Relaxed structures: Si

Films of Si with (110) faces were cut to different thicknesses. Each has the bulk's composition, and bare surfaces. The in-plane lattice was held at the bulk's, and all atoms relaxed.

The (110) surface of Si (I41/amd), 6.7 Å film, relaxed in PBEsol (VASP):
4
Lattice="3.6217 -0.0001 0 -0.9645 2.461 0 0 0 18.0587" pbc="T T F"
Si 1.329 1.23 6.502
Si -0.482 1.23 8.127
Si 1.811 0 9.932
Si 0 0 11.556

The (110) surface of Si (I41/amd), 11.8 Å film, relaxed in PBEsol (VASP):
7
Lattice="3.6217 -0.0001 0 -0.9645 2.461 0 0 0 23.1174" pbc="T T F"
Si 1.329 1.23 6.537
Si -0.482 1.23 8.138
Si 1.811 0 9.874
Si 0 0 11.559
Si 1.329 1.23 13.244
Si -0.482 1.23 14.979
Si 1.811 0 16.58

The (110) surface of Si (I41/amd), 16.9 Å film, relaxed in PBEsol (VASP):
10
Lattice="3.6217 -0.0001 0 -0.9645 2.461 0 0 0 28.176" pbc="T T F"
Si 1.329 1.23 6.497
Si -0.482 1.23 8.109
Si 1.811 0 9.85
Si 0 0 11.548
Si 1.329 1.23 13.235
Si -0.482 1.23 14.941
Si 1.811 0 16.628
Si 0 0 18.326
Si 1.329 1.23 20.068
Si -0.482 1.23 21.679

The (110) surface of Si (I41/amd), 21.9 Å film, relaxed in PBEsol (VASP):
13
Lattice="3.6217 -0.0001 0 -0.9645 2.461 0 0 0 33.2347" pbc="T T F"
Si 1.329 1.23 6.484
Si -0.482 1.23 8.097
Si 1.811 0 9.844
Si 0 0 11.536
Si 1.329 1.23 13.23
Si -0.482 1.23 14.924
Si 1.811 0 16.617
Si 0 0 18.311
Si 1.329 1.23 20.004
Si -0.482 1.23 21.699
Si 1.811 0 23.391
Si 0 0 25.138
Si 1.329 1.23 26.751
